Relaxed structures: Hf2Pt9Pd

One point defect at a time was put into Hf2Pt9Pd: Pd-on-Hf antisite; Pt vacancy (site 3 of 4); C interstitial. The perfect cell has 24 atoms. Its lattice was held, and the atoms relaxed.

Hf2Pt9Pd (P4/mmm), relaxed in r2SCAN (VASP):
{"group": "P4/mmm", "cell": {"a": 3.979, "c": 11.966}, "sites": [["Hf", "2g", 0, 0, 0.3274], ["Pd", "1a", 0, 0, 0], ["Pt", "1c", 0.5, 0.5, 0], ["Pt", "2e", 0, 0.5, 0.5], ["Pt", "2h", 0.5, 0.5, 0.3337], ["Pt", "4i", 0, 0.5, 0.1675]]}

Hf2Pt9Pd (P4/mmm), relaxed in PBEsol (GPAW):
{"group": "P4/mmm", "cell": {"a": 3.957, "c": 11.909}, "sites": [["Hf", "2g", 0, 0, 0.3277], ["Pd", "1a", 0, 0, 0], ["Pt", "1c", 0.5, 0.5, 0], ["Pt", "2e", 0, 0.5, 0.5], ["Pt", "2h", 0.5, 0.5, 0.333], ["Pt", "4i", 0, 0.5, 0.1663]]}

A neutral Pd-on-Hf antisite in Hf2Pt9Pd (P4/mmm), 24-atom cell, relaxed in r2SCAN (VASP):
{"group": "I4mm", "cell": {"a": 5.627, "c": 23.932}, "sites": [["Hf", "2a", 0, 0, 0.336], ["Hf", "2a", 0, 0, 0.6638], ["Hf", "2a", 0, 0, 0.8331], ["Pd", "2a", 0, 0, 0.0004], ["Pd", "2a", 0, 0, 0.1637], ["Pd", "2a", 0, 0, 0.5024], ["Pt", "4b", 0, 0.5, 0.1669], ["Pt", "4b", 0, 0.5, 0.3334], ["Pt", "4b", 0, 0.5, 0.4997], ["Pt", "8c", 0.2497, 0.2497, 0.5836], ["Pt", "8c", 0.2497, 0.2497, 0.2502], ["Pt", "8c", 0.2498, 0.2498, 0.9163]]}

A neutral Pd-on-Hf antisite in Hf2Pt9Pd (P4/mmm), 24-atom cell, relaxed in PBEsol (GPAW):
{"group": "I4mm", "cell": {"a": 5.596, "c": 23.818}, "sites": [["Hf", "2a", 0, 0, 0.3358], ["Hf", "2a", 0, 0, 0.664], ["Hf", "2a", 0, 0, 0.8332], ["Pd", "2a", 0, 0, 0.0003], ["Pd", "2a", 0, 0, 0.1636], ["Pd", "2a", 0, 0, 0.5025], ["Pt", "4b", 0, 0.5, 0.1665], ["Pt", "4b", 0, 0.5, 0.3336], ["Pt", "4b", 0, 0.5, 0.4999], ["Pt", "8c", 0.2494, 0.2494, 0.2499], ["Pt", "8c", 0.2497, 0.2497, 0.0833], ["Pt", "8c", 0.2499, 0.2499, 0.9169]]}

A neutral Pt vacancy (site 3 of 4) in Hf2Pt9Pd (P4/mmm), 24-atom cell, relaxed in r2SCAN (VASP):
{"group": "I4mm", "cell": {"a": 5.627, "c": 23.932}, "sites": [["Hf", "4b", 0, 0.5, 0.164], ["Hf", "4b", 0, 0.5, 0.3356], ["Pd", "4b", 0, 0.5, 0.0011], ["Pt", "2a", 0, 0, 0.0008], ["Pt", "2a", 0, 0, 0.3309], ["Pt", "2a", 0, 0, 0.4995], ["Pt", "2a", 0, 0, 0.6666], ["Pt", "2a", 0, 0, 0.8342], ["Pt", "8c", 0.2451, 0.2451, 0.0855], ["Pt", "8c", 0.2485, 0.2485, 0.416], ["Pt", "8c", 0.2486, 0.2486, 0.2484]]}

A neutral Pt vacancy (site 3 of 4) in Hf2Pt9Pd (P4/mmm), 24-atom cell, relaxed in PBEsol (GPAW):
{"group": "I4mm", "cell": {"a": 5.596, "c": 23.818}, "sites": [["Hf", "4b", 0, 0.5, 0.164], ["Hf", "4b", 0, 0.5, 0.3355], ["Pd", "4b", 0, 0.5, 0.0009], ["Pt", "2a", 0, 0, 0.0006], ["Pt", "2a", 0, 0, 0.3314], ["Pt", "2a", 0, 0, 0.4998], ["Pt", "2a", 0, 0, 0.6663], ["Pt", "2a", 0, 0, 0.8345], ["Pt", "8c", 0.2456, 0.2456, 0.0846], ["Pt", "8c", 0.2485, 0.2485, 0.4167], ["Pt", "8c", 0.2488, 0.2488, 0.2486]]}

A neutral C interstitial in Hf2Pt9Pd (P4/mmm), 24-atom cell, relaxed in r2SCAN (VASP):
{"group": "Fmmm", "cell": {"a": 7.957, "b": 7.957, "c": 23.932}, "sites": [["C", "4b", 0, 0, 0.5], ["Hf", "16n", 0.2463, 0, 0.1653], ["Pd", "8g", 0.2437, 0, 0], ["Pt", "8f", 0.25, 0.25, 0.25], ["Pt", "8h", 0, 0.2461, 0], ["Pt", "8i", 0, 0, 0.0855], ["Pt", "8i", 0, 0, 0.25], ["Pt", "8i", 0, 0, 0.4124], ["Pt", "16j", 0.25, 0.25, 0.0869], ["Pt", "16m", 0, 0.2488, 0.3319]]}

A neutral C interstitial in Hf2Pt9Pd (P4/mmm), 24-atom cell, relaxed in PBEsol (GPAW):
{"group": "Fmmm", "cell": {"a": 7.913, "b": 7.913, "c": 23.818}, "sites": [["C", "4b", 0, 0, 0.5], ["Hf", "16n", 0.2466, 0, 0.1654], ["Pd", "8g", 0.2438, 0, 0], ["Pt", "8f", 0.25, 0.25, 0.25], ["Pt", "8h", 0, 0.2454, 0], ["Pt", "8i", 0, 0, 0.085], ["Pt", "8i", 0, 0, 0.2501], ["Pt", "8i", 0, 0, 0.4128], ["Pt", "16j", 0.25, 0.25, 0.0861], ["Pt", "16m", 0, 0.2489, 0.3321]]}
